Relaxed structures: RbKCa2Sb2

In RbKCa2Sb2, a fraction x of the Ca atoms was replaced by Sr. Every composition used one cell of 12 atoms with 4 of these sites, and the atoms and the lattice relaxed.

RbKCa2Sb2 (P4mm), relaxed in optB88-vdW (CP2K):
{"group": "P4mm", "cell": {"a": 5.321, "c": 8.38}, "sites": [["Ca", "2c", 0, 0.5, 0.6343], ["K", "1b", 0.5, 0.5, 0.27], ["Rb", "1a", 0, 0, 0.9992], ["Sb", "1a", 0, 0, 0.432], ["Sb", "1b", 0.5, 0.5, 0.8387]]}

Rb2K2SrCa3Sb4 (Fmm2), relaxed in PBEsol (our DFT code):
{"group": "Fmm2", "cell": {"a": 10.752, "b": 10.762, "c": 16.601}, "sites": [["Ca", "4a", 0, 0, 0.0687], ["Ca", "8b", 0.25, 0.25, 0.0673], ["K", "8d", 0.235, 0, 0.883], ["Rb", "8c", 0, 0.2415, 0.2508], ["Sb", "8c", 0, 0.242, 0.9669], ["Sb", "8d", 0.2451, 0, 0.1689], ["Sr", "4a", 0, 0, 0.5658]]}

RbKSrCaSb2 (Pmm2), relaxed in r2SCAN (our DFT code):
{"group": "Pmm2", "cell": {"a": 5.502, "b": 5.505, "c": 8.448}, "sites": [["Ca", "1d", 0.5, 0.5, 0.3655], ["K", "1c", 0.5, 0, 0.7367], ["Rb", "1b", 0, 0.5, 0.9966], ["Sb", "1b", 0, 0.5, 0.5668], ["Sb", "1c", 0.5, 0, 0.161], ["Sr", "1a", 0, 0, 0.3651]]}

RbKSrCaSb2 (Pmm2), relaxed in PBEsol (our DFT code):
{"group": "Pmm2", "cell": {"a": 5.433, "b": 5.436, "c": 8.357}, "sites": [["Ca", "1c", 0.5, 0, 0.3655], ["K", "1d", 0.5, 0.5, 0.7358], ["Rb", "1a", 0, 0, 0.9972], ["Sb", "1a", 0, 0, 0.5688], ["Sb", "1d", 0.5, 0.5, 0.1593], ["Sr", "1b", 0, 0.5, 0.3651]]}

RbKSrCaSb2 (Pmm2), relaxed in optB88-vdW (CP2K):
{"group": "Pmm2", "cell": {"a": 5.454, "b": 5.459, "c": 8.462}, "sites": [["Ca", "1d", 0.5, 0.5, 0.3656], ["K", "1c", 0.5, 0, 0.7346], ["Rb", "1b", 0, 0.5, 0.9983], ["Sb", "1b", 0, 0.5, 0.5718], ["Sb", "1c", 0.5, 0, 0.1562], ["Sr", "1a", 0, 0, 0.3652]]}

Rb2K2Sr3CaSb4 (Fmm2), relaxed in PBEsol (our DFT code):
{"group": "Fmm2", "cell": {"a": 11.058, "b": 11.063, "c": 16.679}, "sites": [["Ca", "4a", 0, 0, 0.9304], ["K", "8d", 0.2216, 0, 0.1203], ["Rb", "8c", 0, 0.2328, 0.7468], ["Sb", "8c", 0, 0.2397, 0.0336], ["Sb", "8d", 0.2454, 0, 0.8298], ["Sr", "4a", 0, 0, 0.4351], ["Sr", "8b", 0.25, 0.25, 0.4325]]}

RbKSr2Sb2 (P4mm), relaxed in r2SCAN (our DFT code):
{"group": "P4mm", "cell": {"a": 5.649, "c": 8.495}, "sites": [["K", "1b", 0.5, 0.5, 0.2579], ["Rb", "1a", 0, 0, 0.0072], ["Sb", "1a", 0, 0, 0.432], ["Sb", "1b", 0.5, 0.5, 0.8412], ["Sr", "2c", 0, 0.5, 0.6351]]}

RbKSr2Sb2 (P4mm), relaxed in PBEsol (our DFT code):
{"group": "P4mm", "cell": {"a": 5.572, "c": 8.407}, "sites": [["K", "1b", 0.5, 0.5, 0.2589], ["Rb", "1a", 0, 0, 0.0066], ["Sb", "1a", 0, 0, 0.4298], ["Sb", "1b", 0.5, 0.5, 0.8429], ["Sr", "2c", 0, 0.5, 0.635]]}

RbKSr2Sb2 (P4mm), relaxed in optB88-vdW (CP2K):
{"group": "P4mm", "cell": {"a": 5.593, "c": 8.522}, "sites": [["K", "1b", 0.5, 0.5, 0.2607], ["Rb", "1a", 0, 0, 0.0048], ["Sb", "1a", 0, 0, 0.4263], ["Sb", "1b", 0.5, 0.5, 0.8467], ["Sr", "2c", 0, 0.5, 0.6349]]}
